FeRhPdZn (F-43m)

The starting structure is a calculated one from the Alexandria database (agm001369126).

We optimised the atoms and lattice with plane-wave r2SCAN in our DFT code, keeping the symmetry. We then ran the hybrid HSE06 (our DFT code) and PBEsol+SOC (VASP) on the result. For comparison we relaxed it with PBEsol (our DFT code).

Computing times, on virtual CPUs of a shared AMD EPYC server
Method | k-points | One run
r2SCAN (our DFT code) | 11×11×11 | 61 s on 1 CPU
r2SCAN (VASP) | 11×11×11 | not given
PBEsol (our DFT code) | 11×11×11 | 37 s on 1 CPU
PBEsol+SOC (VASP) | 11×11×11 | not given
OFR2 (VASP) | 11×11×11 | not given
r2SCAN+rVV10 (our DFT code) | 11×11×11 | 34 s on 1 CPU
HSE06 (our DFT code) | 10×10×10 | 90 s on 8 CPUs
HISS (our DFT code) | 10×10×10 | 1.7 min on 8 CPUs
PBEsol+DMFT (w2dynamics) | 10×10×10 | not given
One run is the wall time to compute the 4-atom cell from scratch, at fixed geometry with those k-points, plus any analysis of its bands, orbitals and charges, which differs between methods. DMFT's k-points and times are for primitive cells, which can have fewer atoms, and one run covers its bands and all the iterations of its loop.

HSE06 tends to make a metal's bands too wide and its moments too large, so a GGA is often nearer to measurement. The density of states is a broadened average over interpolated bands, and can be 20% or more from the value at the Fermi level itself. Bulk FeRhPdZn was computed with parallel spins. At its relaxed geometry under PBEsol, one antiparallel start ends about 35 meV per magnetic atom higher, and no other order was tried.

data_FeRhPdZn
_symmetry_space_group_name_H-M 'F-43m'
_symmetry_Int_Tables_number 216
_cell_length_a 6.011
_cell_length_b 6.011
_cell_length_c 6.011
_cell_angle_alpha 90
_cell_angle_beta 90
_cell_angle_gamma 90
loop_
_atom_site_label
_atom_site_fract_x
_atom_site_fract_y
_atom_site_fract_z
Fe1 0 0 0
Zn1 0 0 0.5
Rh1 0.25 0.25 0.25
Pd1 0.25 0.25 0.75

At 0 K, PBEsol finds no imaginary vibration at the zone centre.

Property | r2SCAN | HSE06 | PBEsol | PBEsol+SOC
Formation energy (eV/atom) | −0.361 | n/a | −0.235 | n/a
Spin moment per atom (μB) | 1.04 | 1.08 | 0.99 | 0.99
Volume per atom (Å³) | 13.57 | n/a | 13.30 | n/a
Bulk modulus (GPa) | n/a | n/a | 198 | n/a
Density of states at E_F (states/eV per atom) | 0.62 | 0.44 | 0.79 | 0.78
Shear modulus (GPa) | n/a | n/a | 35 | n/a

It has no band gap in r2SCAN, and the states at the Fermi level are mainly Fe d and Rh d. It has none in HSE06 or HISS either. Dynamical mean-field theory (PBEsol+DMFT in w2dynamics; U = 6.6 eV and J = 0.82 eV on Fe d; U = 5.1 eV and J = 0.7 eV on Pd d; U = 4.5 eV and J = 0.67 eV on Rh d) describes the paramagnet at 600 K. Such results depend on U and J. The paramagnet is a bad metal, in which d electrons of Fe scatter too strongly to form quasiparticles, so it has no mass enhancement. It has unscreened d moments of up to 2.9 μB.